Relaxed structures: CaCu2O3

Superlattices of CaCu2O3 and PbCu2O3 were built with (100) interfaces. Each has n planes of Ca and then n of Pb, and n was varied. Each stands free: its atoms and lattice relaxed, so the two kinds of layer share one in-plane lattice. The two pure crystals are given unstrained, in the same structure.

CaCu2O3 (Pmmn), relaxed in HSE06:
{"group": "Pmmn", "origin": 2, "cell": {"a": 4.085, "b": 10.153, "c": 3.573}, "sites": [["Ca", "2a", 0.25, 0.25, 0.8943], ["Cu", "4e", 0.25, 0.5854, 0.6198], ["O", "2b", 0.25, 0.75, 0.8457], ["O", "4e", 0.25, 0.0842, 0.4109]]}

CaPbCu4O6 (Pmm2), 1 + 1 superlattice, relaxed in PBEsol:
{"group": "Pmm2", "cell": {"a": 4.005, "b": 10.448, "c": 3.722}, "sites": [["Ca", "1d", 0.5, 0.5, 0.0968], ["Cu", "2g", 0, 0.3458, 0.6013], ["Cu", "2h", 0.5, 0.1711, 0.4], ["O", "1b", 0, 0.5, 0.843], ["O", "1c", 0.5, 0, 0.246], ["O", "2g", 0, 0.1828, 0.4004], ["O", "2h", 0.5, 0.3425, 0.5602], ["Pb", "1a", 0, 0, 0.8903]]}

CaPbCu4O6 (Pmm2), 1 + 1 superlattice, relaxed in HSE06:
{"group": "Pmm2", "cell": {"a": 4.042, "b": 10.524, "c": 3.787}, "sites": [["Ca", "1d", 0.5, 0.5, 0.0714], ["Cu", "2g", 0, 0.3464, 0.585], ["Cu", "2h", 0.5, 0.173, 0.408], ["O", "1b", 0, 0.5, 0.8249], ["O", "1c", 0.5, 0, 0.2793], ["O", "2g", 0, 0.1831, 0.3938], ["O", "2h", 0.5, 0.3449, 0.5474], ["Pb", "1a", 0, 0, 0.9561]]}

CaPbCu4O6 (P21/m), 2 + 2 superlattice, relaxed in PBEsol:
{"group": "P2_1/m", "cell": {"a": 3.771, "b": 10.295, "c": 8.052, "beta": 90.37}, "sites": [["Ca", "2e", 0.0718, 0.25, 0.6224], ["Cu", "4f", 0.4003, 0.5826, 0.6241], ["Cu", "4f", 0.4123, 0.5909, 0.1253], ["O", "2e", 0.18, 0.75, 0.1263], ["O", "2e", 0.2177, 0.75, 0.6226], ["O", "4f", 0.3769, 0.5723, 0.8784], ["O", "4f", 0.4634, 0.5923, 0.3722], ["Pb", "2e", 0.1171, 0.25, 0.1305]]}

PbCu2O3 (Pmmn), relaxed in PBEsol:
{"group": "Pmmn", "origin": 2, "cell": {"a": 3.946, "b": 11.091, "c": 3.823}, "sites": [["Cu", "4e", 0.25, 0.5882, 0.5446], ["O", "2b", 0.25, 0.75, 0.6852], ["O", "4e", 0.25, 0.0778, 0.4516], ["Pb", "2a", 0.25, 0.25, 0.9642]]}

PbCu2O3 (Pmmn), relaxed in HSE06 (doubtful: it relaxed to a cell whose proportions differ from the given one's by over 8%):
{"group": "Pmmn", "origin": 2, "cell": {"a": 3.965, "b": 11.13, "c": 4.348}, "sites": [["Cu", "4e", 0.25, 0.5867, 0.513], ["O", "2b", 0.25, 0.75, 0.6196], ["O", "4e", 0.25, 0.0809, 0.4555], ["Pb", "2a", 0.25, 0.25, 0.1046]]}
